Relaxed structures: Co2Ag2AlAs

In Co2Ag2AlAs, every As atom was replaced by P, Sb or Bi. Each began in the structure of Co2Ag2AlAs, and the atoms and the lattice relaxed within its symmetry.

Co2Ag2AlSb (P3m1), held on the lattice of Co2Ag2AlAs, relaxed in PBE (VASP):
{"group": "P3m1", "cell": {"a": 4.042, "c": 6.515}, "sites": [["Ag", "1a", 0, 0, 0.1543], ["Ag", "1b", "1/3", "2/3", 0.9505], ["Al", "1a", 0, 0, 0.7048], ["Co", "1b", "1/3", "2/3", 0.5404], ["Co", "1c", "2/3", "1/3", 0.7644], ["Sb", "1c", "2/3", "1/3", 0.3856]]}
